Relaxed structures: Li7VAs4

In Li7VAs4, every V atom was replaced by Nb or Ta. Each began in the structure of Li7VAs4, and the atoms and the lattice relaxed within its symmetry.

Li7VAs4 (C2/c), relaxed in r2SCAN (VASP):
{"group": "C2/c", "cell": {"a": 13.291, "b": 6.025, "c": 11.93, "beta": 116.73}, "sites": [["As", "8f", 0.1165, 0.4832, 0.9232], ["As", "8f", 0.1172, 0.0397, 0.6941], ["Li", "4e", 0, 0.2396, 0.25], ["Li", "8f", 0.001, 0.2511, 0.0082], ["Li", "8f", 0.2395, 0.2264, 0.1201], ["Li", "8f", 0.2488, 0.2254, 0.3754], ["V", "4e", 0, 0.261, 0.75]]}

Li7NbAs4 (C2/c), relaxed in PBEsol (GPAW):
{"group": "C2/c", "cell": {"a": 13.462, "b": 6.099, "c": 12.065, "beta": 116.71}, "sites": [["As", "8f", 0.1202, 0.0303, 0.1918], ["As", "8f", 0.1202, 0.4891, 0.4282], ["Li", "4e", 0, 0.2403, 0.75], ["Li", "8f", 0.0009, 0.2506, 0.5087], ["Li", "8f", 0.2403, 0.23, 0.6212], ["Li", "8f", 0.2497, 0.2293, 0.8761], ["Nb", "4e", 0, 0.2593, 0.25]]}

Li7TaAs4 (C2/c), relaxed in PBEsol (GPAW):
{"group": "C2/c", "cell": {"a": 13.459, "b": 6.101, "c": 12.065, "beta": 116.71}, "sites": [["As", "8f", 0.1202, 0.4893, 0.4282], ["As", "8f", 0.1202, 0.0303, 0.1919], ["Li", "4e", 0, 0.2403, 0.75], ["Li", "8f", 0.0009, 0.2506, 0.5087], ["Li", "8f", 0.2403, 0.2298, 0.6211], ["Li", "8f", 0.2498, 0.2291, 0.8761], ["Ta", "4e", 0, 0.2594, 0.25]]}
